Relaxed structures: BiSb6As

In BiSb6As, every Sb atom was replaced by Ge or Sn. Each began in the structure of BiSb6As, and the atoms and the lattice relaxed within its symmetry.

BiSb6As (R3m), relaxed in PBEsol (VASP):
{"group": "R3m", "cell": {"a": 8.571, "c": 11.22}, "sites": [["As", "3a", 0, 0, 0.275], ["Bi", "3a", 0, 0, 0.7391], ["Sb", "9b", 0.1693, 0.3386, 0.5965], ["Sb", "9b", 0.1733, 0.3467, 0.0655]]}
